Relaxed structures: Pd3Ni

Films of Pd3Ni with (100) faces were cut to different thicknesses. Each has the bulk's composition, and bare surfaces. The in-plane lattice was held at the bulk's, and all atoms relaxed.

The (100) surface of Pd3Ni (I4/mmm), 3.8 Å film, spin-polarized, relaxed in PBEsol:
8
Lattice="3.7903 0 0 0 7.6078 0 0 0 14.895" pbc="T T F"
Pd 1.895 0 6.325
Pd 0 2.09 6.51
Pd 0 5.518 6.51
Ni 1.895 3.804 6.927
Ni 0 0 7.968
Pd 1.895 1.714 8.385
Pd 1.895 5.894 8.385
Pd 0 3.804 8.57

The (100) surface of Pd3Ni (I4/mmm), 5.7 Å film, spin-polarized, relaxed in PBEsol:
12
Lattice="3.7903 0 0 0 7.6078 0 0 0 16.7901" pbc="T T F"
Pd 1.895 0 6.521
Pd 0 1.94 6.491
Pd 0 5.667 6.491
Ni 1.895 3.804 6.694
Ni 0 0 8.395
Pd 1.895 1.875 8.395
Pd 0 3.804 8.395
Pd 1.895 5.733 8.395
Ni 1.895 3.804 10.096
Pd 1.895 0 10.269
Pd 0 1.94 10.299
Pd 0 5.667 10.299

The (100) surface of Pd3Ni (I4/mmm), 7.6 Å film, spin-polarized, relaxed in PBEsol:
16
Lattice="3.7903 0 0 0 7.6078 0 0 0 18.6851" pbc="T T F"
Pd 1.895 0 6.521
Pd 0 1.96 6.483
Pd 0 5.648 6.483
Ni 1.895 3.804 6.695
Ni 0 0 8.356
Pd 1.895 1.897 8.388
Pd 0 3.804 8.433
Pd 1.895 5.711 8.388
Pd 1.895 0 10.252
Pd 0 1.907 10.298
Ni 1.895 3.804 10.329
Pd 0 5.701 10.298
Ni 0 0 11.99
Pd 1.895 1.844 12.202
Pd 0 3.804 12.164
Pd 1.895 5.764 12.202
